Monoclinic Rh4As4Se3S from first principles

This crystal was derived from RhAsS (Pmn21) by replacing 75% of the S by Se in an ordered pattern.

Method
Our DFT code relaxed the cell in r2SCAN, with our DFT code's soft PAW datasets, plane waves to 500 eV, Gaussian smearing of 0.02 eV. A copy was also relaxed with PBEsol (our DFT code) and the machine-learned potential MACE-MPA-0+D3(BJ).

Computing times, on virtual CPUs of a shared AMD EPYC server
Method | k-points | One run
r2SCAN (our DFT code) | 5×5×5 | 2.5 min on 1 CPU
PBEsol (our DFT code) | 5×5×5 | 83 s on 1 CPU
r2SCAN (our DFT code, second run) | 5×5×5 | 85 s on 2 CPUs
PBEsol0 (VASP) | 3×3×3 | not given
HSE06 (VASP) | 3×3×3 | not given
MACE-MPA-0+D3(BJ) | n/a | under 1 s on 1 CPU
One run is the wall time to compute the 12-atom cell from scratch, at fixed geometry with those k-points, plus any analysis of its bands, orbitals and charges, which differs between methods.

The formation energy's elemental references include the S8 molecule.

Properties
Property | r2SCAN | PBEsol | MACE-MPA-0+D3(BJ)
Formation energy (eV/atom) | −0.658 | −0.602 | −0.624
Volume per atom (Å³) | 17.93 | 17.54 | 17.83
Bulk modulus (GPa) | n/a | 148 | 163
Shear modulus (GPa) | n/a | 77 | 75
Debye temperature from elasticity (K) | n/a | 403 | 399

It has no band gap in r2SCAN.

Stability
At 0 K, r2SCAN finds no imaginary vibration at the zone centre. Its r2SCAN energy of mixing from RhAsS and RhAsSe in the Pmn21 structure is +7 meV/atom.

Structure
Monoclinic, Cm (No. 8), with a = 9.722 Å, b = 7.455 Å, c = 7.644 Å, β = 129.0°
Se 4b (0.088, 0.250, 0.621), 2a (0.282, 0, 0.122)
S 2a (0.780, 0, 0.119)
As 4b (0.167, 0.249, 0.375), 2a (0.467, 0, 0.885), 2a (0.957, 0, 0.872)
Rh 4b (0.380, 0.253, 0.004), 2a (0.373, 0, 0.505), 2a (0.870, 0, 0.494)